Relaxed structures: BaTiO3

In BaTiO3, a fraction x of the Ti atoms was replaced by Sn. Every composition used one cell of 10 atoms with 2 of these sites, and the atoms and the lattice relaxed.

BaTiO3 (R3m), relaxed in LDA (VASP):
{"group": "R3m", "cell": {"a": 5.601, "c": 6.872}, "sites": [["Ba", "3a", 0, 0, 0.0015], ["O", "9b", 0.0032, 0.5016, 0.0117], ["Ti", "3a", 0, 0, 0.4923]]}

Ba2TiSnO6 (Fm-3m), relaxed in LDA (VASP):
{"group": "Fm-3m", "cell": {"a": 8.049}, "sites": [["Ba", "8c", 0.25, 0.25, 0.25], ["O", "24e", 0, 0, 0.2566], ["Sn", "4a", 0, 0, 0], ["Ti", "4b", 0, 0, 0.5]]}

BaSnO3 (Pm-3m), relaxed in LDA (VASP):
{"group": "Pm-3m", "cell": {"a": 4.1}, "sites": [["Ba", "1a", 0, 0, 0], ["O", "3c", 0, 0.5, 0.5], ["Sn", "1b", 0.5, 0.5, 0.5]]}
